Relaxed structures: NaLiAl2O4

Biaxial strain was applied to NaLiAl2O4 in the (100) plane. Positive strain is tensile. Indices refer to the conventional cell of the ordered crystal (Pc). The atoms and the rest of the lattice relaxed, so that the only stress is the imposed one.

NaLiAl2O4 (Pc), -2% biaxial strain in the (100) plane, relaxed in PBE (Quantum ESPRESSO):
{"group": "Pc", "cell": {"a": 5.15, "b": 6.672, "c": 5.297, "beta": 90.4}, "sites": [["Al", "2a", 0.0018, 0.3781, 0.5719], ["Al", "2a", 0.4962, 0.1272, 0.4346], ["Li", "2a", 0.499, 0.3837, 0.9106], ["Na", "2a", 0.0103, 0.1341, 0.0681], ["O", "2a", 0.1064, 0.4212, 0.8836], ["O", "2a", 0.159, 0.1624, 0.4663], ["O", "2a", 0.5696, 0.0974, 0.1074], ["O", "2a", 0.6567, 0.3459, 0.5576]]}

NaLiAl2O4 (Pc), -1% biaxial strain in the (100) plane, relaxed in PBE (Quantum ESPRESSO):
{"group": "Pc", "cell": {"a": 5.116, "b": 6.74, "c": 5.351, "beta": 90.34}, "sites": [["Al", "2a", 0.0017, 0.3784, 0.5709], ["Al", "2a", 0.4972, 0.1266, 0.437], ["Li", "2a", 0.499, 0.3877, 0.9067], ["Na", "2a", 0.0149, 0.135, 0.0677], ["O", "2a", 0.1047, 0.4231, 0.8808], ["O", "2a", 0.1571, 0.163, 0.4672], ["O", "2a", 0.5701, 0.0939, 0.1128], ["O", "2a", 0.6543, 0.3462, 0.557]]}

NaLiAl2O4 (Pc), +1% biaxial strain in the (100) plane, relaxed in PBE (Quantum ESPRESSO):
{"group": "Pc", "cell": {"a": 5.056, "b": 6.876, "c": 5.459, "beta": 90.3}, "sites": [["Al", "2a", 0.0015, 0.3789, 0.5681], ["Al", "2a", 0.4992, 0.1252, 0.446], ["Li", "2a", 0.4971, 0.4081, 0.8873], ["Na", "2a", 0.0214, 0.1376, 0.0683], ["O", "2a", 0.1019, 0.428, 0.8738], ["O", "2a", 0.1539, 0.1642, 0.4706], ["O", "2a", 0.5744, 0.0823, 0.1315], ["O", "2a", 0.6496, 0.3488, 0.5543]]}

NaLiAl2O4 (Pc), +2% biaxial strain in the (100) plane, relaxed in PBE (Quantum ESPRESSO):
{"group": "Pc", "cell": {"a": 5.034, "b": 6.945, "c": 5.513, "beta": 90.33}, "sites": [["Al", "2a", 0.0012, 0.3791, 0.5663], ["Al", "2a", 0.5003, 0.1244, 0.4529], ["Li", "2a", 0.4947, 0.4226, 0.8721], ["Na", "2a", 0.0235, 0.1386, 0.0693], ["O", "2a", 0.1006, 0.431, 0.8696], ["O", "2a", 0.153, 0.1649, 0.473], ["O", "2a", 0.5781, 0.0744, 0.1449], ["O", "2a", 0.6477, 0.3504, 0.5519]]}

NaLiAl2O4 (Pc), +2% biaxial strain in the (100) plane, other dimensions held, relaxed in PBE (Quantum ESPRESSO):
{"group": "Pc", "cell": {"a": 5.084, "b": 6.945, "c": 5.513, "beta": 90.32}, "sites": [["Al", "2a", 0.0007, 0.3789, 0.566], ["Al", "2a", 0.4998, 0.1246, 0.4539], ["Li", "2a", 0.4931, 0.4247, 0.8694], ["Na", "2a", 0.0213, 0.1377, 0.0699], ["O", "2a", 0.1, 0.4312, 0.8691], ["O", "2a", 0.1556, 0.1658, 0.4735], ["O", "2a", 0.5787, 0.073, 0.147], ["O", "2a", 0.6498, 0.3501, 0.5512]]}
